Relaxed structures: ScBiFe2O6

In ScBiFe2O6, the spins of the Fe atoms were started parallel, alternating in sign from one plane of Fe to the next, or absent. The atoms, the lattice and the sizes of the moments relaxed in each state.

ScBiFe2O6 (R3), spins ferromagnetic, relaxed in PBE:
{"group": "R3", "cell": {"a": 5.445, "c": 14.369}, "sites": [["Bi", "3a", 0, 0, 0.5008], ["Fe", "3a", 0, 0, 0.2279], ["Fe", "3a", 0, 0, 0.7239], ["O", "9b", 0.0305, 0.3418, 0.2835], ["O", "9b", 0.0835, 0.7295, 0.78], ["Sc", "3a", 0, 0, 0.0108]]}

ScBiFe2O6 (R3), spins alternating (0001) planes, relaxed in PBE:
{"group": "R3", "cell": {"a": 5.412, "c": 14.086}, "sites": [["Bi", "3a", 0, 0, 0.5024], ["Fe", "3a", 0, 0, 0.2805], ["Fe", "3a", 0, 0, 0.7767], ["O", "9b", 0.0131, 0.3742, 0.048], ["O", "9b", 0.0196, 0.5929, 0.5507], ["Sc", "3a", 0, 0, 0.9906]]}

ScBiFe2O6 (R3), no spin, relaxed in PBE:
{"group": "R3", "cell": {"a": 5.299, "c": 13.266}, "sites": [["Bi", "3a", 0, 0, 0.5116], ["Fe", "3a", 0, 0, 0.2857], ["Fe", "3a", 0, 0, 0.7825], ["O", "9b", 0.0123, 0.3918, 0.0432], ["O", "9b", 0.018, 0.5862, 0.5464], ["Sc", "3a", 0, 0, 0.9976]]}
